Relaxed structures: AgInSeS

In AgInSeS, every In atom was replaced by Sc, As or Sb. Each began in the structure of AgInSeS, and the atoms and the lattice relaxed within its symmetry.

AgInSeS (R3m), relaxed in HSE06 (our DFT code):
{"group": "R3m", "cell": {"a": 3.867, "c": 19.793}, "sites": [["Ag", "3a", 0, 0, 0.9976], ["In", "3a", 0, 0, 0.5032], ["S", "3a", 0, 0, 0.2433], ["Se", "3a", 0, 0, 0.7559]]}

AgInSeS (R3m), relaxed in r2SCAN (our DFT code):
{"group": "R3m", "cell": {"a": 3.876, "c": 19.598}, "sites": [["Ag", "3a", 0, 0, 0.0027], ["In", "3a", 0, 0, 0.4968], ["S", "3a", 0, 0, 0.7551], ["Se", "3a", 0, 0, 0.2455]]}

AgInSeS (R3m), relaxed in r2SCAN+D4 (our DFT code):
{"group": "R3m", "cell": {"a": 3.86, "c": 19.475}, "sites": [["Ag", "3a", 0, 0, 0.9972], ["In", "3a", 0, 0, 0.5033], ["S", "3a", 0, 0, 0.2454], ["Se", "3a", 0, 0, 0.7541]]}

AgScSeS (R3m), unstable to distortion according to a learned potential, relaxed in PBEsol (VASP):
{"group": "R3m", "cell": {"a": 3.825, "c": 18.696}, "sites": [["Ag", "3a", 0, 0, 0.9928], ["S", "3a", 0, 0, 0.2451], ["Sc", "3a", 0, 0, 0.5064], ["Se", "3a", 0, 0, 0.7558]]}

AgScSeS (R3m), unstable to distortion according to a learned potential, relaxed in r2SCAN (our DFT code):
{"group": "R3m", "cell": {"a": 3.849, "c": 19.335}, "sites": [["Ag", "3a", 0, 0, 0.0048], ["S", "3a", 0, 0, 0.7576], ["Sc", "3a", 0, 0, 0.495], ["Se", "3a", 0, 0, 0.2427]]}

AgAsSeS (R3m), unstable to distortion according to a learned potential, relaxed in HSE06 (our DFT code):
{"group": "R3m", "cell": {"a": 3.792, "c": 19.458}, "sites": [["Ag", "3a", 0, 0, 0.9939], ["As", "3a", 0, 0, 0.5036], ["S", "3a", 0, 0, 0.2439], ["Se", "3a", 0, 0, 0.7585]]}

AgAsSeS (R3m), unstable to distortion according to a learned potential, relaxed in PBEsol (VASP):
{"group": "R3m", "cell": {"a": 3.784, "c": 18.725}, "sites": [["Ag", "3a", 0, 0, 0.006], ["As", "3a", 0, 0, 0.4962], ["S", "3a", 0, 0, 0.7522], ["Se", "3a", 0, 0, 0.2456]]}

AgAsSeS (R3m), unstable to distortion according to a learned potential, relaxed in r2SCAN (our DFT code):
{"group": "R3m", "cell": {"a": 3.81, "c": 19.263}, "sites": [["Ag", "3a", 0, 0, 0.0058], ["As", "3a", 0, 0, 0.4965], ["S", "3a", 0, 0, 0.754], ["Se", "3a", 0, 0, 0.2436]]}

AgSbSeS (R3m), unstable to distortion according to a learned potential, relaxed in HSE06 (our DFT code):
{"group": "R3m", "cell": {"a": 4.013, "c": 19.43}, "sites": [["Ag", "3a", 0, 0, 0.9939], ["S", "3a", 0, 0, 0.2503], ["Sb", "3a", 0, 0, 0.504], ["Se", "3a", 0, 0, 0.7518]]}

AgSbSeS (R3m), unstable to distortion according to a learned potential, relaxed in PBEsol (VASP):
{"group": "R3m", "cell": {"a": 3.992, "c": 18.702}, "sites": [["Ag", "3a", 0, 0, 0.9937], ["S", "3a", 0, 0, 0.2546], ["Sb", "3a", 0, 0, 0.5043], ["Se", "3a", 0, 0, 0.7475]]}

AgSbSeS (R3m), unstable to distortion according to a learned potential, relaxed in r2SCAN (our DFT code):
{"group": "R3m", "cell": {"a": 4.023, "c": 19.295}, "sites": [["Ag", "3a", 0, 0, 0.9942], ["S", "3a", 0, 0, 0.2519], ["Sb", "3a", 0, 0, 0.5039], ["Se", "3a", 0, 0, 0.75]]}

AgSbSeS (R3m), unstable to distortion according to a learned potential, relaxed in r2SCAN+D4 (our DFT code):
{"group": "R3m", "cell": {"a": 4.008, "c": 19.138}, "sites": [["Ag", "3a", 0, 0, 0.9943], ["S", "3a", 0, 0, 0.2523], ["Sb", "3a", 0, 0, 0.504], ["Se", "3a", 0, 0, 0.7495]]}

AgScSeS (R3m), held on the lattice of AgInSeS, relaxed in HSE06 (our DFT code):
{"group": "R3m", "cell": {"a": 3.867, "c": 19.795}, "sites": [["Ag", "3a", 0, 0, 0.0035], ["S", "3a", 0, 0, 0.7598], ["Sc", "3a", 0, 0, 0.4954], ["Se", "3a", 0, 0, 0.2413]]}

AgScSeS (R3m), held on the lattice of AgInSeS, relaxed in PBEsol (VASP):
{"group": "R3m", "cell": {"a": 3.851, "c": 19.066}, "sites": [["Ag", "3a", 0, 0, 0.9931], ["S", "3a", 0, 0, 0.2442], ["Sc", "3a", 0, 0, 0.5061], ["Se", "3a", 0, 0, 0.7566]]}

AgScSeS (R3m), held on the lattice of AgInSeS, relaxed in r2SCAN (our DFT code):
{"group": "R3m", "cell": {"a": 3.876, "c": 19.599}, "sites": [["Ag", "3a", 0, 0, 0.9955], ["S", "3a", 0, 0, 0.2416], ["Sc", "3a", 0, 0, 0.5049], ["Se", "3a", 0, 0, 0.758]]}
